Relaxed structures: CuZn15

One point defect at a time was put into CuZn15: Zn vacancy (site 3 of 5); O interstitial. The perfect cell has 48 atoms. Its lattice was held, and the atoms relaxed.

CuZn15 (P-6m2), relaxed in r2SCAN:
{"group": "P-6m2", "cell": {"a": 5.509, "c": 8.392}, "sites": [["Cu", "1a", 0, 0, 0], ["Zn", "1b", 0, 0, 0.5], ["Zn", "2h", "1/3", "2/3", 0.2518], ["Zn", "3j", 0.0019, 0.501, 0], ["Zn", "3k", 0.5015, 0.0029, 0.5], ["Zn", "6n", 0.3292, 0.1646, 0.2467]]}

CuZn15 (P-6m2), relaxed in PBEsol:
{"group": "P-6m2", "cell": {"a": 5.479, "c": 8.382}, "sites": [["Cu", "1a", 0, 0, 0], ["Zn", "1b", 0, 0, 0.5], ["Zn", "2h", "1/3", "2/3", 0.252], ["Zn", "3j", 0.002, 0.501, 0], ["Zn", "3k", 0.5015, 0.0029, 0.5], ["Zn", "6n", 0.3293, 0.1647, 0.2467]]}

A neutral Zn vacancy (site 3 of 5) in CuZn15 (P-6m2), 48-atom cell, relaxed in r2SCAN:
{"group": "C2", "cell": {"a": 16.528, "b": 9.542, "c": 10.039, "beta": 123.28}, "sites": [["Cu", "2a", 0, 0.337, 0], ["Cu", "4c", 0.1706, 0.8308, 0.0006], ["Zn", "2b", 0, 0.3317, 0.5], ["Zn", "2b", 0, 0.8302, 0.5], ["Zn", "4c", 0.0003, 0.2517, 0.2456], ["Zn", "4c", 0.0029, 0.7565, 0.7647], ["Zn", "4c", 0.0801, 0.0743, 0.9995], ["Zn", "4c", 0.0817, 0.5038, 0.2448], ["Zn", "4c", 0.0825, 0.9963, 0.2467], ["Zn", "4c", 0.0827, 0.0831, 0.4996], ["Zn", "4c", 0.083, 0.9949, 0.7543], ["Zn", "4c", 0.0833, 0.5004, 0.7484], ["Zn", "4c", 0.0838, 0.5886, 0.9995], ["Zn", "4c", 0.0838, 0.5848, 0.4989], ["Zn", "4c", 0.16, 0.756, 0.2356], ["Zn", "4c", 0.1637, 0.2516, 0.2458], ["Zn", "4c", 0.1648, 0.3338, 0.9996], ["Zn", "4c", 0.1657, 0.8314, 0.4963], ["Zn", "4c", 0.1671, 0.3336, 0.5004], ["Zn", "4c", 0.1673, 0.7497, 0.7526], ["Zn", "4c", 0.1679, 0.2492, 0.7526], ["Zn", "4c", 0.2465, 0.9959, 0.2455], ["Zn", "4c", 0.2494, 0.0815, 0], ["Zn", "4c", 0.2494, 0.9999, 0.7485], ["Zn", "4c", 0.2499, 0.0857, 0.5007]]}

A neutral Zn vacancy (site 3 of 5) in CuZn15 (P-6m2), 48-atom cell, relaxed in PBEsol:
{"group": "C2", "cell": {"a": 16.438, "b": 9.49, "c": 10.014, "beta": 123.17}, "sites": [["Cu", "2a", 0, 0.3361, 0], ["Cu", "4c", 0.1708, 0.8313, 0.0005], ["Zn", "2b", 0, 0.3318, 0.5], ["Zn", "2b", 0, 0.8303, 0.5], ["Zn", "4c", 0.0003, 0.2513, 0.2455], ["Zn", "4c", 0.003, 0.7569, 0.7654], ["Zn", "4c", 0.0802, 0.0731, 0.9995], ["Zn", "4c", 0.0817, 0.5032, 0.2448], ["Zn", "4c", 0.0827, 0.9965, 0.2473], ["Zn", "4c", 0.0827, 0.0831, 0.4995], ["Zn", "4c", 0.0831, 0.5006, 0.7482], ["Zn", "4c", 0.0834, 0.9954, 0.7542], ["Zn", "4c", 0.0836, 0.5884, 0.9996], ["Zn", "4c", 0.0837, 0.585, 0.4986], ["Zn", "4c", 0.1596, 0.7564, 0.2349], ["Zn", "4c", 0.1636, 0.2512, 0.2455], ["Zn", "4c", 0.1647, 0.3338, 0.9994], ["Zn", "4c", 0.1659, 0.8313, 0.4967], ["Zn", "4c", 0.1673, 0.3335, 0.5006], ["Zn", "4c", 0.1674, 0.7499, 0.7526], ["Zn", "4c", 0.1678, 0.2492, 0.7526], ["Zn", "4c", 0.247, 0.9963, 0.2457], ["Zn", "4c", 0.2495, 0, 0.7484], ["Zn", "4c", 0.2497, 0.0817, 0], ["Zn", "4c", 0.2498, 0.5857, 0.4991]]}

A neutral O interstitial in CuZn15 (P-6m2), 48-atom cell, relaxed in r2SCAN:
{"group": "C2", "cell": {"a": 16.528, "b": 9.542, "c": 10.039, "beta": 123.28}, "sites": [["Cu", "2a", 0, 0.9528, 0], ["Cu", "4c", 0.1682, 0.5047, 0.9998], ["O", "2a", 0, 0.1651, 0], ["Zn", "2a", 0, 0.4977, 0], ["Zn", "2b", 0, 0.4951, 0.5], ["Zn", "2b", 0, 0.9939, 0.5], ["Zn", "4c", 0.0005, 0.9134, 0.7504], ["Zn", "4c", 0.0006, 0.4169, 0.2513], ["Zn", "4c", 0.0825, 0.1609, 0.7475], ["Zn", "4c", 0.0828, 0.1595, 0.2494], ["Zn", "4c", 0.083, 0.6617, 0.7482], ["Zn", "4c", 0.0832, 0.2465, 0.5005], ["Zn", "4c", 0.0839, 0.7479, 0.501], ["Zn", "4c", 0.0844, 0.7386, 0.9998], ["Zn", "4c", 0.0845, 0.6661, 0.2528], ["Zn", "4c", 0.1025, 0.2696, 0.9996], ["Zn", "4c", 0.1655, 0.9977, 0.9999], ["Zn", "4c", 0.166, 0.4134, 0.7546], ["Zn", "4c", 0.1664, 0.4173, 0.2498], ["Zn", "4c", 0.1665, 0.4956, 0.5011], ["Zn", "4c", 0.1668, 0.9134, 0.2481], ["Zn", "4c", 0.1671, 0.9952, 0.4994], ["Zn", "4c", 0.1704, 0.9137, 0.7544], ["Zn", "4c", 0.2453, 0.744, 0], ["Zn", "4c", 0.2485, 0.2485, 0.4993], ["Zn", "4c", 0.2488, 0.1614, 0.7475], ["Zn", "4c", 0.2492, 0.6617, 0.7464]]}

A neutral O interstitial in CuZn15 (P-6m2), 48-atom cell, relaxed in PBEsol:
{"group": "C2", "cell": {"a": 16.438, "b": 9.49, "c": 10.014, "beta": 123.17}, "sites": [["Cu", "2a", 0, 0.9527, 0], ["Cu", "4c", 0.1684, 0.5048, 0.9996], ["O", "2a", 0, 0.1642, 0], ["Zn", "2a", 0, 0.4972, 0], ["Zn", "2b", 0, 0.4952, 0.5], ["Zn", "2b", 0, 0.994, 0.5], ["Zn", "4c", 0.0004, 0.9134, 0.7503], ["Zn", "4c", 0.0006, 0.4167, 0.2514], ["Zn", "4c", 0.0823, 0.1609, 0.7474], ["Zn", "4c", 0.083, 0.6618, 0.748], ["Zn", "4c", 0.0832, 0.1601, 0.2507], ["Zn", "4c", 0.0834, 0.2467, 0.5013], ["Zn", "4c", 0.0838, 0.7478, 0.501], ["Zn", "4c", 0.0844, 0.7382, 0.9997], ["Zn", "4c", 0.0844, 0.6658, 0.2528], ["Zn", "4c", 0.1026, 0.2696, 0.9996], ["Zn", "4c", 0.1653, 0.998, 0], ["Zn", "4c", 0.1662, 0.4135, 0.7548], ["Zn", "4c", 0.1663, 0.4171, 0.2496], ["Zn", "4c", 0.1665, 0.4955, 0.5011], ["Zn", "4c", 0.1667, 0.9135, 0.2481], ["Zn", "4c", 0.1672, 0.9952, 0.4999], ["Zn", "4c", 0.1703, 0.9137, 0.7545], ["Zn", "4c", 0.2452, 0.7443, 0.9998], ["Zn", "4c", 0.2488, 0.2484, 0.5001], ["Zn", "4c", 0.249, 0.1614, 0.7482], ["Zn", "4c", 0.2492, 0.6618, 0.7462]]}
